Relaxed structures: MnZnSe2

The amount of Cr in MnZnSe2 was varied, by putting it in place of one Mn atom (site 2 of 2) in cells of 32 and 16 atoms. In each cell the atoms and the lattice relaxed.

MnZnSe2 (R3m), spin-polarized, relaxed in PBE (Quantum ESPRESSO):
{"group": "R3m", "cell": {"a": 4.114, "c": 40.483}, "sites": [["Mn", "3a", 0, 0, 0.0009], ["Mn", "3a", 0, 0, 0.2483], ["Se", "3a", 0, 0, 0.1856], ["Se", "3a", 0, 0, 0.4375], ["Se", "3a", 0, 0, 0.6899], ["Se", "3a", 0, 0, 0.9378], ["Zn", "3a", 0, 0, 0.4988], ["Zn", "3a", 0, 0, 0.7513]]}

Cr substituting for Mn (site 2 of 2) in MnZnSe2 (R3m), 12.5% Cr, spin-polarized, relaxed in PBE (Quantum ESPRESSO):
{"group": "R3m", "cell": {"a": 8.155, "c": 40.424}, "sites": [["Cr", "3a", 0, 0, 0.2513], ["Mn", "3a", 0, 0, 0.0002], ["Mn", "9b", 0.0012, 0.5006, 0.9997], ["Mn", "9b", 0.0018, 0.5009, 0.2483], ["Se", "3a", 0, 0, 0.1877], ["Se", "3a", 0, 0, 0.4373], ["Se", "3a", 0, 0, 0.689], ["Se", "3a", 0, 0, 0.9379], ["Se", "9b", 0, 0.5, 0.4377], ["Se", "9b", 0.0004, 0.5002, 0.6894], ["Se", "9b", 0.1667, 0.3334, 0.5191], ["Se", "9b", 0.167, 0.334, 0.2711], ["Zn", "3a", 0, 0, 0.4989], ["Zn", "3a", 0, 0, 0.7508], ["Zn", "9b", 0.0009, 0.5004, 0.7512], ["Zn", "9b", 0.1686, 0.3371, 0.8327]]}

Cr substituting for Mn (site 2 of 2) in MnZnSe2 (R3m), 25% Cr, spin-polarized, relaxed in PBE (Quantum ESPRESSO):
16
Lattice="2.0475 3.5463 0 -2.0475 3.5463 0 2.0475 -1.1821 27.0021" pbc="T T T"
Mn 2.047 3.546 0.039
Se 0 4.728 0.95
Zn 0 4.728 3.444
Se 0 2.364 4.238
Zn 0 2.364 6.727
Se 2.047 3.546 7.547
Cr 2.047 3.546 10.092
Se 0 4.728 10.986
Mn 2.047 1.182 13.507
Se 0 2.364 14.414
Zn 0 2.364 16.905
Se 2.047 3.546 17.702
Zn 2.047 3.546 20.186
Se 2.047 1.182 21.005
Mn 2.047 1.182 23.545
Se 0 2.364 24.479
